Computed properties of MoPdGe (P-62m)

MoPdGe was modelled from TiPdGe (P-62m) by replacing Ti by Mo.

Method
GPAW relaxed the cell in PBE, with GPAW's PBE PAW data sets, plane waves to 550 eV, Gaussian smearing of 0.1 eV. That geometry also served for r2SCAN (VASP). A copy was also relaxed with the machine-learned potential PET-OMAD-S.

Computing times, on virtual CPUs of a shared server
Method | k-points | One run
PBE (GPAW) | 5×5×8 | 1.9 min on 2 CPUs
r2SCAN (VASP) | 5×5×8 | not given
PET-OMAD-S | n/a | under 1 s on 1 CPU
One run is the wall time to compute the 9-atom cell from scratch, at fixed geometry with those k-points, plus any analysis of its bands, orbitals and charges, which differs between methods.

The density of states is a broadened average over interpolated bands, and can be 20% or more from the value at the Fermi level itself.

Structure
data_MoPdGe
_symmetry_space_group_name_H-M 'P-62m'
_symmetry_Int_Tables_number 189
_cell_length_a 6.385
_cell_length_b 6.385
_cell_length_c 3.933
_cell_angle_alpha 90
_cell_angle_beta 90
_cell_angle_gamma 120
loop_
_atom_site_label
_atom_site_fract_x
_atom_site_fract_y
_atom_site_fract_z
Mo1 0 0.4152 0.5
Ge1 0.3333 0.6667 0
Ge2 0 0 0.5
Pd1 0 0.7457 0

Stability
At 0 K, PET-OMAD-S finds no imaginary vibration in a supercell of 72 atoms.

Properties
Formation energy (eV/atom): PBE gives −0.115, PET-OMAD-S gives −0.187
Volume per atom (Å³): PBE gives 15.43, PET-OMAD-S gives 14.84
Bulk modulus (GPa): PET-OMAD-S gives 208
Density of states at E_F (states/eV per atom): PBE gives 0.88, r2SCAN gives 0.80

It has no band gap in PBE, and the states at the Fermi level are mainly Mo d.